Relaxed structures: Mg2Zr4CN

In Mg2Zr4CN, every Zr atom was replaced by Ti, Sn or Hf. Each began in the structure of Mg2Zr4CN, and the atoms and the lattice relaxed within its symmetry.

Mg2Zr4CN (P-3m1), relaxed in r2SCAN (VASP):
{"group": "P-3m1", "cell": {"a": 3.319, "c": 15.627}, "sites": [["C", "1a", 0, 0, 0], ["Mg", "2d", "1/3", "2/3", 0.2533], ["N", "1b", 0, 0, 0.5], ["Zr", "2d", "1/3", "2/3", 0.5773], ["Zr", "2d", "1/3", "2/3", 0.9201]]}

Mg2Zr4CN (P-3m1), relaxed in PBEsol (Quantum ESPRESSO):
{"group": "P-3m1", "cell": {"a": 3.292, "c": 15.497}, "sites": [["C", "1a", 0, 0, 0], ["Mg", "2d", "1/3", "2/3", 0.2535], ["N", "1b", 0, 0, 0.5], ["Zr", "2d", "1/3", "2/3", 0.5769], ["Zr", "2d", "1/3", "2/3", 0.9202]]}

Mg2Ti4CN (P-3m1), relaxed in PBEsol (Quantum ESPRESSO):
{"group": "P-3m1", "cell": {"a": 3.057, "c": 14.582}, "sites": [["C", "1a", 0, 0, 0], ["Mg", "2d", "1/3", "2/3", 0.2528], ["N", "1b", 0, 0, 0.5], ["Ti", "2d", "1/3", "2/3", 0.5736], ["Ti", "2d", "1/3", "2/3", 0.9234]]}

Mg2Sn4CN (P-3m1), unstable to distortion according to a learned potential, relaxed in PBEsol (Quantum ESPRESSO):
{"group": "P-3m1", "cell": {"a": 3.355, "c": 15.625}, "sites": [["C", "1a", 0, 0, 0], ["Mg", "2d", "1/3", "2/3", 0.2472], ["N", "1b", 0, 0, 0.5], ["Sn", "2d", "1/3", "2/3", 0.5927], ["Sn", "2d", "1/3", "2/3", 0.912]]}

Mg2Hf4CN (P-3m1), relaxed in r2SCAN (VASP) (doubtful):
{"group": "P-3m1", "cell": {"a": 3.256, "c": 15.359}, "sites": [["C", "1a", 0, 0, 0], ["Hf", "2d", "1/3", "2/3", 0.5783], ["Hf", "2d", "1/3", "2/3", 0.9197], ["Mg", "2d", "1/3", "2/3", 0.2527], ["N", "1b", 0, 0, 0.5]]}

Mg2Hf4CN (P-3m1), relaxed in PBEsol (Quantum ESPRESSO):
{"group": "P-3m1", "cell": {"a": 3.246, "c": 15.289}, "sites": [["C", "1a", 0, 0, 0], ["Hf", "2d", "1/3", "2/3", 0.5782], ["Hf", "2d", "1/3", "2/3", 0.9197], ["Mg", "2d", "1/3", "2/3", 0.2527], ["N", "1b", 0, 0, 0.5]]}

Mg2Ti4CN (P-3m1), held on the lattice of Mg2Zr4CN, relaxed in r2SCAN (VASP):
{"group": "P-3m1", "cell": {"a": 3.319, "c": 15.628}, "sites": [["C", "1a", 0, 0, 0], ["Mg", "2d", "1/3", "2/3", 0.2541], ["N", "1b", 0, 0, 0.5], ["Ti", "2d", "1/3", "2/3", 0.5653], ["Ti", "2d", "1/3", "2/3", 0.931]]}

Mg2Ti4CN (P-3m1), held on the lattice of Mg2Zr4CN, relaxed in PBEsol (Quantum ESPRESSO):
{"group": "P-3m1", "cell": {"a": 3.292, "c": 15.497}, "sites": [["C", "1a", 0, 0, 0], ["Mg", "2d", "1/3", "2/3", 0.254], ["N", "1b", 0, 0, 0.5], ["Ti", "2d", "1/3", "2/3", 0.5641], ["Ti", "2d", "1/3", "2/3", 0.9315]]}
